Ca4MnO6 (R-3c)

The starting structure is that of Ca4PtO6 (R-3c), with Pt replaced by Mn.

VASP relaxed the atoms and the lattice in PBE+U, with PBE PAW potentials (O, Ca_pv, Mn_pv), a 520 eV cutoff, Gaussian smearing of 0.05 eV, U = 3.9 eV on Mn d and 4×4×4 k-points along the computed cell's own vectors. r2SCAN was run once at that geometry, with no U, from the same starting spins. The spins are collinear and spin–orbit coupling is left out, so no moment has an orbital part. An atom's moment is the part within a sphere round it, so the atoms' moments needn't add up to the cell's. In a test, such moments on V to Ni lay typically 0.2 to 0.4 μB from measured ordered moments. In a test, a search of spin orders like the one below ended with antiparallel spins for three in four known antiferromagnets, and with parallel ones for seven in eight ferromagnets.

Computing times, on virtual CPUs of a shared server
Method | k-points | Work | Runs | Total CPU time
PBE+U (VASP) | 4×4×4 | 1 cell of 22 atoms, relaxed | 4 | 55 min
r2SCAN (VASP) | 4×4×4 | 1 cell of 22 atoms, fixed geometry | 1 | 32 min
A total includes any relaxation, mostly from another method's geometry, and further runs for band edges, spin states, other properties or references, whose cells and meshes can differ.

The PBE+U formation energy is against the pure elements, each relaxed by the same method but with no U on Mn. It includes the fitted corrections of Wang et al. (2021) that the Materials Project uses: −0.687 eV for each O and −1.668 eV for each Mn. In a test on known compounds, such values lay typically 0.05 eV per atom from measured enthalpies, and over 0.18 in one case of ten. It doesn't show whether the crystal is stable against other compounds.

Property | Method and value
Net spin moment of the 22-atom cell | PBE+U gives 0.00 μB, r2SCAN gives 0.00 μB
Formation energy | PBE+U gives −2.963 eV/atom
Volume | PBE+U gives 12.62 Å³ per atom

In PBE+U the state given has antiparallel spins that cancel, and a gap at the computed k-points. Its spins started with sizes of 5 μB on Mn. The crystal was first relaxed from a start with parallel spins, and one other pattern of signs was then tried at that geometry. That lay 1 meV per atom of Mn below the first state, so it was relaxed in its turn and is the one given. The first had parallel spins, with a net moment of 6.00 μB for this cell. So small a difference leaves the true order open. The relaxation kept the symmetry of the atoms and their starting spins. Any distortions of under 0.02 Å were then averaged out.

The crystal is trigonal (R-3c). Its 22-atom cell in POSCAR format:
Ca4MnO6
1.0
4.6303 2.6733 3.7379
-4.6303 2.6733 3.7379
0 -5.3466 3.7379
O Ca Mn
12 8 2
Direct
0.2138 0.5544 0.4286
0.4286 0.2138 0.5544
0.5544 0.4286 0.2138
0.9456 0.2862 0.0714
0.0714 0.9456 0.2862
0.2862 0.0714 0.9456
0.7862 0.4456 0.5714
0.5714 0.7862 0.4456
0.4456 0.5714 0.7862
0.0544 0.7138 0.9286
0.7138 0.9286 0.0544
0.9286 0.0544 0.7138
0.1149 0.3851 0.75
0.75 0.1149 0.3851
0.3851 0.75 0.1149
0.8851 0.6149 0.25
0.25 0.8851 0.6149
0.6149 0.25 0.8851
0.25 0.25 0.25
0.75 0.75 0.75
0.5 0.5 0.5
0 0 0

Spin moments in μB, in the same order of atoms:
PBE+U: −0.03 −0.03 −0.03 0.03 0.03 0.03 −0.03 −0.03 −0.03 0.03 0.03 0.03 0.00 0.00 0.00 0.00 0.00 0.00 0.00 0.00 3.06 −3.06
r2SCAN: 0.00 0.00 0.00 0.00 0.00 0.00 0.00 0.00 0.00 0.00 0.00 0.00 0.00 0.00 0.00 0.00 0.00 0.00 0.00 0.00 2.84 −2.84